Relaxed structures: Ga2AlN3

In Ga2AlN3, one Al atom in 5 was replaced by Mg, Si or Sn. All runs used one cell of 30 atoms, in which the atoms and the lattice relaxed.

Ga2AlN3 (I-4m2), relaxed in SCAN (GPAW):
{"group": "I-4m2", "cell": {"a": 3.173, "c": 13.426}, "sites": [["Al", "2b", 0, 0, 0.5], ["Ga", "4e", 0, 0, 0.1643], ["N", "2d", 0, 0.5, 0.75], ["N", "4f", 0, 0.5, 0.0775]]}

Mg substituting for Al in Ga2AlN3 (I-4m2), 1 in 5, spin-polarized, relaxed in PBEsol (VASP):
{"group": "I-4", "cell": {"a": 7.1, "c": 13.355}, "sites": [["Al", "8g", 0.0954, 0.2002, 0.251], ["Ga", "4f", 0, 0.5, 0.0844], ["Ga", "8g", 0.1004, 0.1997, 0.585], ["Ga", "8g", 0.1029, 0.1993, 0.9149], ["Mg", "2d", 0, 0.5, 0.75], ["N", "2b", 0, 0, 0.5], ["N", "4e", 0, 0, 0.1704], ["N", "8g", 0.0976, 0.6995, 0.9987], ["N", "8g", 0.1039, 0.697, 0.3297], ["N", "8g", 0.1071, 0.7157, 0.6653]]}

Si substituting for Al in Ga2AlN3 (I-4m2), 1 in 5, relaxed in PBEsol (VASP):
{"group": "I-4", "cell": {"a": 7.053, "c": 13.348}, "sites": [["Al", "8g", 0.1022, 0.2002, 0.2488], ["Ga", "4f", 0, 0.5, 0.0856], ["Ga", "8g", 0.0967, 0.1998, 0.9153], ["Ga", "8g", 0.1016, 0.2001, 0.5849], ["N", "2b", 0, 0, 0.5], ["N", "4e", 0, 0, 0.1713], ["N", "8g", 0.0943, 0.6877, 0.6756], ["N", "8g", 0.0973, 0.702, 0.3285], ["N", "8g", 0.102, 0.7002, 0.0011], ["Si", "2d", 0, 0.5, 0.75]]}

Sn substituting for Al in Ga2AlN3 (I-4m2), 1 in 5, relaxed in PBEsol (VASP):
{"group": "I-4", "cell": {"a": 7.139, "c": 13.486}, "sites": [["Al", "8g", 0.091, 0.2021, 0.2496], ["Ga", "4f", 0, 0.5, 0.0843], ["Ga", "8g", 0.1022, 0.1955, 0.9171], ["Ga", "8g", 0.1045, 0.1964, 0.5829], ["N", "2b", 0, 0, 0.5], ["N", "4e", 0, 0, 0.1707], ["N", "8g", 0.0973, 0.6989, 0.9986], ["N", "8g", 0.1041, 0.6968, 0.3294], ["N", "8g", 0.1084, 0.7194, 0.664], ["Sn", "2d", 0, 0.5, 0.75]]}

Sn substituting for Al in Ga2AlN3 (I-4m2), 1 in 5, relaxed in SCAN (GPAW):
{"group": "I-4", "cell": {"a": 7.179, "c": 13.584}, "sites": [["Al", "8g", 0.0909, 0.7022, 0.9997], ["Ga", "4e", 0, 0, 0.165], ["Ga", "8g", 0.1023, 0.6955, 0.6663], ["Ga", "8g", 0.1045, 0.6965, 0.3336], ["N", "2c", 0, 0.5, 0.25], ["N", "4f", 0, 0.5, 0.5776], ["N", "8g", 0.0972, 0.1988, 0.7486], ["N", "8g", 0.1042, 0.1966, 0.0777], ["N", "8g", 0.1083, 0.2193, 0.4158], ["Sn", "2b", 0, 0, 0.5]]}
